Trigonal Ni13Hg6Tl3 from first principles

The starting structure is that of Pd13Tl9 (P-3m1), with Pd replaced by Ni, and the Tl on one of its sites replaced by Hg.

VASP relaxed the atoms and the lattice in PBE, with PBE PAW potentials (Ni_pv, Hg, Tl_d), a 520 eV cutoff, Gaussian smearing of 0.1 eV and 4×4×5 k-points along the computed cell's own vectors. The spins are collinear and spin–orbit coupling is left out, so no moment has an orbital part. An atom's moment is the part within a sphere round it, so the atoms' moments needn't add up to the cell's.

Computing times, on virtual CPUs of a shared Intel Xeon server
Method | k-points | Work | Runs | Total CPU time
PBE (VASP) | 4×4×5 | 1 cell of 22 atoms, relaxed | 5 | 6.5 h
A total includes any relaxation, mostly from another method's geometry, and further runs for band edges, spin states, other properties or references, whose cells and meshes can differ.

A machine-learned potential finds that the relaxed structure, once disturbed, distorts and gains about 5 meV per atom or more. The PBE formation energy is against the pure elements, each relaxed by the same method, and has no fitted corrections. In a test on known compounds, such values lay typically 0.05 eV per atom from measured enthalpies, and over 0.18 in one case of ten.

The crystal is trigonal, P-3m1 (No. 164), with a = 8.634 Å, c = 5.251 Å. These and the sites are of the conventional cell, and the computed one has 22 atoms.

Element | Site | Position | Spin moment in PBE (μB)
Ni | 1a | 0, 0, 0 | 0.00
Ni | 3e | 0, 1/2, 0 | 0.00
Ni | 3f | 0, 1/2, 1/2 | 0.00
Ni | 6i | 0.3237, 0.1618, 0.2386 | 0.00
Hg | 6i | 0.1909, 0.3818, 0.2523 | 0.00
Tl | 1b | 0, 0, 1/2 | 0.00
Tl | 2d | 2/3, 1/3, 0.2556 | 0.00

Net spin moment of the 22-atom cell: PBE gives 0.00 μB
Formation energy: PBE gives 0.239 eV/atom
Volume: PBE gives 15.41 Å³ per atom

In PBE the state given has no atom with a moment of 0.1 μB or more, and no gap or one of under 0.1 eV. Its spins started with sizes of 1.5 μB on Ni. The crystal was first relaxed from a start with parallel spins, and two other patterns of signs were then tried at that geometry. Both ended with much the same moments as the first. An order that wasn't tried may lie lower. The relaxation kept the symmetry of the atoms and their starting spins. Any distortions of under 0.02 Å were then averaged out.

As the formation energy is positive, the crystal is unstable against its elements in this method.